Relaxed structures: Ga3AlSeTe5

Films of Ga3AlSeTe5 with (010) faces were cut to different thicknesses. Each has the bulk's composition, and bare surfaces. Indices refer to the conventional cell of the ordered crystal (Cm). The in-plane lattice was held at the bulk's, and all atoms relaxed.

Ga3AlSeTe5 (Cm), relaxed in r2SCAN+rVV10:
{"group": "Cm", "cell": {"a": 13.692, "b": 4.141, "c": 11.936, "beta": 115.74}, "sites": [["Al", "2a", 0.3386, 0, 0.1709], ["Ga", "2a", 0.1524, 0.5, 0.8321], ["Ga", "2a", 0.1633, 0.5, 0.3383], ["Ga", "2a", 0.3458, 0, 0.6838], ["Se", "2a", 0.0008, 0.5, 0.8771], ["Te", "2a", 0.1553, 0, 0.1935], ["Te", "2a", 0.1561, 0, 0.6935], ["Te", "2a", 0.3404, 0.5, 0.0317], ["Te", "2a", 0.3486, 0.5, 0.5439], ["Te", "2a", 0.4987, 0, 0.3854]]}

The (010) surface of Ga3AlSeTe5 (Cm), 4.1 Å film, relaxed in HSE06:
20
Lattice="12.1533 -0.0051 0 -6.0539 12.4446 0 0 0 15.064" pbc="T T F"
Te -1.87 12.345 5.467
Te -1.165 8.021 5.958
Te 3.39 4.194 6.194
Te -0.986 4.001 6.503
Ga 3.203 1.641 6.986
Ga 5.878 4.565 7.038
Al -1.855 10.281 7.044
Se 7.365 6.357 7.054
Ga 9.546 2.28 7.445
Te 6.979 2.292 7.459
Te 3.952 8.514 7.605
Ga 6.519 8.502 7.619
Se 10.392 0.135 8.01
Al 1.172 4.059 8.02
Ga 2.851 10.787 8.026
Ga 0.177 7.864 8.078
Te -4.013 10.223 8.561
Te 0.363 10.416 8.87
Te 1.862 1.799 9.106
Te 1.157 6.122 9.597

The (010) surface of Ga3AlSeTe5 (Cm), 4.1 Å film, relaxed in PBEsol:
20
Lattice="11.8236 0.0005 0 -5.8839 12.2531 0 0 0 15.064" pbc="T T F"
Te -1.83 12.185 5.388
Te -1.239 7.835 6.041
Te 3.282 4.221 6.2
Te -1.022 4.04 6.513
Ga 3.078 1.66 6.92
Ga 5.788 4.473 7.032
Se 7.335 6.222 7.048
Al -1.814 10.176 7.039
Te 6.773 2.133 7.335
Ga 9.333 2.195 7.438
Ga 6.391 8.321 7.626
Te 3.831 8.26 7.729
Se 10.277 0.096 8.016
Al 1.128 4.05 8.025
Ga 2.846 10.6 8.032
Ga 0.136 7.787 8.144
Te -3.964 10.166 8.551
Te 0.34 10.348 8.864
Te 1.703 1.708 9.023
Te 1.112 6.059 9.676

The (010) surface of Ga3AlSeTe5 (Cm), 4.1 Å film, relaxed in r2SCAN:
20
Lattice="12.1366 -0.006 0 -6.0465 12.4221 0 0 0 15.064" pbc="T T F"
Te -1.888 12.34 5.46
Te -1.164 8.009 5.956
Te 3.394 4.211 6.194
Te -1.009 3.998 6.516
Ga 3.192 1.66 6.983
Al -1.858 10.275 7.044
Ga 5.884 4.538 7.051
Se 7.376 6.323 7.072
Te 6.974 2.261 7.475
Ga 9.54 2.255 7.459
Te 3.95 8.472 7.589
Ga 6.516 8.466 7.605
Se 10.399 0.112 7.992
Al 1.165 4.064 8.02
Ga 2.86 10.75 8.013
Ga 0.169 7.871 8.081
Te -4.032 10.209 8.548
Te 0.371 10.422 8.87
Te 1.859 1.798 9.108
Te 1.135 6.129 9.604

The (010) surface of Ga3AlSeTe5 (Cm), 4.1 Å film, relaxed in r2SCAN+rVV10:
20
Lattice="11.9409 -0.0008 0 -5.9437 12.3299 0 0 0 15.064" pbc="T T F"
Te -1.838 12.264 5.416
Te -1.1 7.941 5.946
Te 3.323 4.217 6.197
Te -1.037 3.989 6.584
Ga 3.154 1.658 6.962
Se 7.308 6.253 7.044
Al -1.817 10.21 7.01
Ga 5.79 4.496 7.106
Te 3.844 8.398 7.357
Ga 9.374 2.219 7.548
Ga 6.402 8.384 7.516
Te 6.815 2.233 7.707
Se 10.28 0.088 8.02
Ga 2.818 10.661 7.958
Al 1.155 4.045 8.054
Ga 0.182 7.823 8.102
Te -4.009 10.154 8.48
Te 0.351 10.382 8.867
Te 1.872 1.776 9.118
Te 1.134 6.1 9.648

The (010) surface of Ga3AlSeTe5 (Cm), 6.2 Å film, relaxed in HSE06:
30
Lattice="12.1533 -0.0051 0 -6.0539 12.4446 0 0 0 17.128" pbc="T T F"
Te -2.142 12.418 5.354
Se 9.979 0.026 5.637
Te -1.301 3.957 6.281
Te 4.745 4.047 6.257
Te -1.267 8.386 6.251
Te 4.738 8.527 6.251
Ga 3.335 2.018 6.74
Ga 9.402 1.968 6.812
Al -2.701 10.38 6.767
Ga 3.325 10.541 6.807
Te 1.463 1.895 8.564
Te 7.466 1.998 8.564
Al -0.084 4.223 8.564
Ga 5.872 4.421 8.564
Te 1.581 6.164 8.564
Se 7.342 6.268 8.564
Ga -0.129 8.065 8.564
Ga 5.8 8.054 8.564
Te -4.567 10.437 8.564
Te 1.405 10.535 8.564
Ga 9.402 1.968 10.316
Ga 3.325 10.541 10.321
Ga 3.335 2.018 10.388
Al -2.701 10.38 10.361
Te -1.301 3.957 10.847
Te 4.745 4.047 10.871
Te -1.267 8.386 10.877
Te 4.738 8.527 10.877
Se 9.979 0.026 11.491
Te -2.142 12.418 11.774

The (010) surface of Ga3AlSeTe5 (Cm), 6.2 Å film, relaxed in PBEsol:
30
Lattice="11.8236 0.0005 0 -5.8839 12.2531 0 0 0 17.128" pbc="T T F"
Te -1.78 12.235 5.643
Se 9.917 0.011 5.868
Te -1.383 4.017 6.3
Te 4.554 4.136 6.293
Te -1.343 8.112 6.284
Te 4.523 8.253 6.288
Ga 3.258 2.052 6.829
Al -2.649 10.177 6.847
Ga 9.126 1.963 6.882
Ga 3.229 10.324 6.883
Te 1.309 1.853 8.564
Te 7.121 1.921 8.564
Al -0.113 4.22 8.564
Ga 5.792 4.379 8.564
Te 1.644 6.079 8.564
Se 7.314 6.178 8.564
Ga -0.096 7.946 8.564
Ga 5.733 7.926 8.564
Te -4.612 10.323 8.564
Te 1.231 10.42 8.564
Ga 9.126 1.963 10.246
Ga 3.229 10.324 10.245
Ga 3.258 2.052 10.299
Al -2.649 10.177 10.281
Te -1.383 4.017 10.828
Te 4.554 4.136 10.835
Te -1.343 8.112 10.844
Te 4.523 8.253 10.84
Se 9.917 0.011 11.26
Te -1.78 12.235 11.485

The (010) surface of Ga3AlSeTe5 (Cm), 6.2 Å film, relaxed in r2SCAN:
30
Lattice="12.1366 -0.006 0 -6.0465 12.4221 0 0 0 17.128" pbc="T T F"
Te -2 12.409 5.504
Se 10.093 0.009 5.801
Te -1.363 3.986 6.29
Te 4.71 4.101 6.274
Te -1.336 8.319 6.266
Te 4.693 8.448 6.268
Ga 3.34 2.056 6.784
Al -2.72 10.344 6.799
Ga 9.382 1.969 6.856
Ga 3.329 10.48 6.854
Te 1.426 1.906 8.564
Te 7.402 1.99 8.564
Al -0.112 4.238 8.564
Ga 5.896 4.425 8.564
Te 1.575 6.163 8.564
Se 7.381 6.256 8.564
Ga 5.838 8.038 8.564
Ga -0.138 8.057 8.564
Te -4.632 10.424 8.564
Te 1.36 10.511 8.564
Ga 9.382 1.969 10.272
Ga 3.34 2.056 10.344
Al -2.72 10.344 10.329
Ga 3.329 10.48 10.274
Te -1.363 3.986 10.838
Te 4.71 4.101 10.854
Te -1.336 8.319 10.862
Te 4.693 8.448 10.86
Se 10.093 0.009 11.327
Te -2 12.409 11.624

The (010) surface of Ga3AlSeTe5 (Cm), 6.2 Å film, relaxed in r2SCAN+rVV10:
30
Lattice="11.9409 -0.0008 0 -5.9437 12.3299 0 0 0 17.128" pbc="T T F"
Te -1.865 12.322 5.595
Se 10.015 0.006 5.882
Te -1.393 4.012 6.297
Te 4.618 4.128 6.283
Te -1.357 8.203 6.276
Te 4.594 8.328 6.278
Ga 3.289 2.066 6.808
Al -2.689 10.255 6.813
Ga 9.225 1.964 6.873
Ga 3.281 10.383 6.874
Te 1.359 1.888 8.564
Te 7.233 1.953 8.564
Al -0.125 4.233 8.564
Ga 5.836 4.402 8.564
Te 1.594 6.123 8.564
Se 7.342 6.211 8.564
Ga -0.131 7.999 8.564
Ga 5.781 7.974 8.564
Te -4.615 10.368 8.564
Te 1.297 10.452 8.564
Ga 9.225 1.964 10.255
Ga 3.289 2.066 10.32
Al -2.689 10.255 10.315
Ga 3.281 10.383 10.254
Te -1.393 4.012 10.831
Te 4.618 4.128 10.845
Te -1.357 8.203 10.852
Te 4.594 8.328 10.85
Se 10.015 0.006 11.246
Te -1.865 12.322 11.533

The (010) surface of Ga3AlSeTe5 (Cm), 8.3 Å film, relaxed in HSE06:
40
Lattice="12.1533 -0.0051 0 -6.0539 12.4446 0 0 0 19.192" pbc="T T F"
Te -1.922 12.406 5.71
Te -1.526 3.945 5.998
Te 4.812 4.303 5.986
Se 4.148 12.267 5.977
Te 4.424 8.214 6.398
Ga 3.485 2.225 6.566
Ga 9.444 1.849 6.846
Te -1.385 8.694 6.807
Ga 3.377 10.392 7.145
Al -2.418 10.895 7.75
Te 1.402 1.963 8.162
Al -0.283 4.066 8.244
Ga 6.235 4.352 8.16
Ga 6.017 8.071 8.428
Te 7.462 1.949 8.494
Se 7.563 6.281 8.51
Te -4.834 10.391 8.8
Ga -0.034 8.194 8.893
Te 1.515 10.445 8.964
Te 1.382 5.938 9.058
Te -1.645 12.161 10.134
Te 4.542 4.223 10.228
Ga 2.993 1.972 10.299
Te -1.807 4.169 10.392
Se 10.59 0.059 10.682
Te 4.435 8.171 10.698
Ga 9.044 1.849 10.764
Al -3.31 10.289 10.948
Te -1.625 8.186 11.03
Ga 3.208 10.574 11.032
Al 0.609 4.673 11.442
Ga 6.404 4.17 12.047
Ga 6.417 8.072 12.346
Te 1.642 2.472 12.385
Ga 0.458 8.447 12.626
Te 7.451 1.992 12.793
Se 7.175 6.045 13.215
Te -4.553 10.167 13.194
Te 1.785 10.525 13.206
Te 1.105 6.184 13.482

The (010) surface of Ga3AlSeTe5 (Cm), 8.3 Å film, relaxed in PBEsol:
40
Lattice="11.8236 0.0005 0 -5.8839 12.2531 0 0 0 19.192" pbc="T T F"
Te 4.159 0.027 5.81
Te -1.594 3.948 6.018
Te 4.725 4.335 6.007
Se 4.21 12.046 6.058
Te 4.132 7.875 6.505
Ga 3.392 2.268 6.625
Te -1.382 8.542 6.82
Ga 9.21 1.786 6.874
Ga 3.343 10.184 7.188
Al -2.353 10.752 7.799
Te 1.289 1.903 8.166
Ga 6.154 4.29 8.18
Al -0.361 4.032 8.272
Ga 5.85 7.902 8.44
Te 7.209 1.83 8.493
Se 7.497 6.21 8.523
Te -4.826 10.293 8.759
Ga -0.024 8.097 8.913
Te 1.392 5.849 9.019
Te 1.464 10.368 8.985
Te 4.406 4.242 10.207
Te -1.55 11.975 10.173
Ga 2.918 1.97 10.279
Te -1.884 4.166 10.433
Se 10.439 0.084 10.669
Te 4.267 7.957 10.699
Ga 8.792 1.775 10.752
Al -3.303 10.158 10.92
Te -1.653 8.03 11.026
Ga 3.212 10.416 11.012
Al 0.589 4.625 11.393
Ga 6.285 4.058 12.004
Ga 6.268 7.912 12.318
Te 1.56 2.415 12.372
Ga 0.45 8.395 12.567
Te 7.074 1.748 12.686
Se 7.152 5.919 13.134
Te -4.536 10.075 13.174
Te 1.783 10.462 13.185
Te 1.217 6.153 13.382

The (010) surface of Ga3AlSeTe5 (Cm), 8.3 Å film, relaxed in r2SCAN:
40
Lattice="12.1366 -0.006 0 -6.0465 12.4221 0 0 0 19.192" pbc="T T F"
Te -1.872 12.402 5.734
Te -1.561 3.962 6.005
Te 4.802 4.306 5.995
Se 4.197 12.251 6.036
Te 4.395 8.181 6.41
Ga 3.475 2.232 6.58
Te -1.395 8.646 6.814
Ga 9.435 1.85 6.862
Ga 3.39 10.37 7.164
Al -2.414 10.862 7.747
Te 1.381 1.954 8.156
Al -0.304 4.065 8.25
Ga 6.235 4.341 8.163
Ga 6.003 8.045 8.43
Te 7.441 1.929 8.49
Se 7.563 6.271 8.497
Te -4.848 10.377 8.781
Ga -0.034 8.178 8.9
Te 1.384 5.928 9.044
Te 1.513 10.435 8.963
Te -1.639 12.139 10.148
Te 4.536 4.224 10.229
Ga 2.99 1.967 10.292
Te -1.824 4.166 10.411
Se 10.586 0.06 10.695
Te 4.417 8.14 10.702
Ga 9.026 1.834 10.762
Al -3.327 10.276 10.942
Te -1.642 8.165 11.036
Ga 3.212 10.552 11.029
Al 0.609 4.651 11.445
Ga 6.413 4.159 12.028
Ga 6.412 8.061 12.33
Te 1.629 2.435 12.378
Ga 0.452 8.443 12.612
Te 7.419 1.97 12.782
Se 7.221 6.04 13.156
Te -4.584 10.173 13.187
Te 1.778 10.517 13.197
Te 1.151 6.191 13.458

The (010) surface of Ga3AlSeTe5 (Cm), 8.3 Å film, relaxed in r2SCAN+rVV10:
40
Lattice="11.9409 -0.0008 0 -5.9437 12.3299 0 0 0 19.192" pbc="T T F"
Te -1.792 12.322 5.761
Te -1.595 3.984 6.023
Te 4.732 4.304 6.009
Se 4.211 12.165 6.068
Te 4.28 8.061 6.426
Ga 3.419 2.229 6.603
Te -1.387 8.556 6.815
Ga 9.287 1.836 6.871
Ga 3.364 10.289 7.169
Al -2.364 10.783 7.756
Te 1.326 1.924 8.165
Ga 6.164 4.314 8.175
Al -0.329 4.055 8.258
Ga 5.908 7.972 8.431
Te 7.296 1.885 8.496
Se 7.498 6.234 8.513
Te -4.809 10.323 8.765
Ga -0.029 8.12 8.903
Te 1.391 5.884 9.037
Te 1.488 10.383 8.958
Te 4.46 4.218 10.234
Te -1.581 12.049 10.155
Ga 2.943 1.955 10.289
Te -1.837 4.158 10.427
Se 10.47 0.069 10.679
Te 4.324 8.049 10.696
Ga 8.88 1.807 10.761
Al -3.301 10.22 10.934
Te -1.646 8.089 11.027
Ga 3.192 10.479 11.017
Al 0.607 4.618 11.436
Ga 6.336 4.124 12.023
Ga 6.315 8.001 12.321
Te 1.585 2.391 12.377
Ga 0.447 8.394 12.589
Te 7.251 1.896 12.766
Se 7.183 6 13.124
Te -4.567 10.149 13.169
Te 1.76 10.469 13.183
Te 1.18 6.157 13.431
